Sb2STeI2 (Pmn21)

This crystal was built from Sb2SSeI2 (Pmn21; itself made from SbSeI by substitution) by replacing Se by Te.

Method
Structure relaxed by PBE+D3(BJ) in the program VASP. Also run on that structure: the hybrid PBE0@PBE (GPAW). Relaxed separately: the machine-learned potential PET-MAD-S 1.6+D3(BJ).

Computing times, on virtual CPUs of a shared server
Method | k-points | One run
PBE+D3(BJ) (VASP) | 6×3×3 | not given
mBJ (VASP) | 6×3×3 | not given
PBE0@PBE (GPAW) | 4×2×2 | 5.2 min on 4 CPUs
PET-MAD-S 1.6+D3(BJ) | n/a | under 1 s on 1 CPU
One run is the wall time to compute the 12-atom cell from scratch, at fixed geometry with those k-points, plus any analysis of its bands, orbitals and charges, which differs between methods.

Spin-orbit coupling is left out of the properties listed below, though the crystal holds I and Te. The formation energy's elemental references include the I2 molecule and the S8 molecule.

Structure
The crystal is orthorhombic (Pmn21). Its primitive cell in extended XYZ format, in Å:
12
Lattice="4.1375 0 0 0 -8.7814 0 0 0 -10.4529" pbc="T T T"
S 0 -0.857 -0.437
S 2.069 -7.925 -5.664
Te 2.069 -3.849 -9.877
Te 0 -4.933 -4.651
Sb 0 -7.698 -3.922
Sb 0 -3.165 -1.412
Sb 2.069 -5.616 -6.638
Sb 2.069 -1.084 -9.148
I 0 -2.144 -7.039
I 2.069 -1.841 -3.446
I 0 -6.94 -8.672
I 2.069 -6.637 -1.812

Properties
Method | Band gap (eV) | Formation energy (eV/atom) | Volume per atom (Å³) | Bulk modulus (GPa)
PBE+D3(BJ) | 0.95 | −0.441 | 31.65 | n/a
PBE0@PBE | 2.07 | n/a | n/a | n/a
PET-MAD-S 1.6+D3(BJ) | n/a | −0.454 | 32.92 | 20

In PBE+D3(BJ) the gap is indirect; the valence edge is mainly Te p and I p; the conduction edge is mainly Sb p.

Stability
At 0 K, PET-MAD-S 1.6+D3(BJ) finds no imaginary vibration in a supercell of 24 atoms.